Triclinic RbKH2In2B2P4O18 from first principles

This crystal was derived from KHInBP2O9 (P-1) by replacing 50% of the K by Rb in an ordered pattern.

The geometry is from PBE (VASP, 520 eV cutoff). Single-point runs followed with the hybrid HSE06@PBE (GPAW).

Computing times, on virtual CPUs of a shared server
Method | k-points | One run
PBE (VASP) | 4×2×3 | not given
LAK (VASP) | 4×2×3 | not given
HSE06@PBE (GPAW) | 2×1×1 | 50 s on 12 CPUs
One run is the wall time to compute the 30-atom cell from scratch, at fixed geometry with those k-points, plus any analysis of its bands, orbitals and charges, which differs between methods.

The formation energy's elemental references include orthorhombic P.

The crystal is triclinic (P1). Its primitive cell in extended XYZ format, in Å:
30
Lattice="5.3844 0.0144 -0.0208 0.4294 8.5411 0.0745 1.4849 0.1562 8.3524" pbc="T T T"
H 3.061 5.346 3.924
H 4.225 3.35 4.473
B 1.565 6.691 3.685
B 5.737 2.023 4.718
O 1.915 5.794 0.421
O 5.413 2.924 7.982
O 2.604 6.009 4.491
O 4.677 2.679 3.914
O 1.728 7.798 6.676
O 5.563 0.884 1.751
O 4.589 7.483 6.671
O 2.711 1.225 1.729
O 6.514 5.046 7.087
O 0.781 3.68 1.32
O 5.861 7.207 4.498
O 1.445 1.516 3.903
O 0.95 5.739 2.74
O 6.337 3.005 5.64
O 5.092 0.933 5.509
O 2.244 7.778 2.913
O 3.063 4.442 2.229
O 4.23 4.273 6.187
P 1.681 4.867 1.635
P 5.618 3.858 6.768
P 5.798 7.959 5.869
P 1.508 0.745 2.542
Rb 2.879 1.591 7.36
K 4.391 7.125 1.05
In 3.005 6 6.656
In 4.294 2.709 1.75

Method | Band gap (eV) | Formation energy (eV/atom) | Volume per atom (Å³)
PBE | 4.05 | −2.121 | 12.81
HSE06@PBE | 5.94 | n/a | n/a

In PBE the gap is nearly direct; the valence edge is mainly O p; the conduction edge is mainly In s and O s. Local-orbital PBEsol+D3(BJ) in the program SIESTA disagrees on the volume per atom, giving 11.79 Å³.

At 0 K, the machine-learned potential SevenNet-l3i5 finds no imaginary vibration in a supercell of 60 atoms.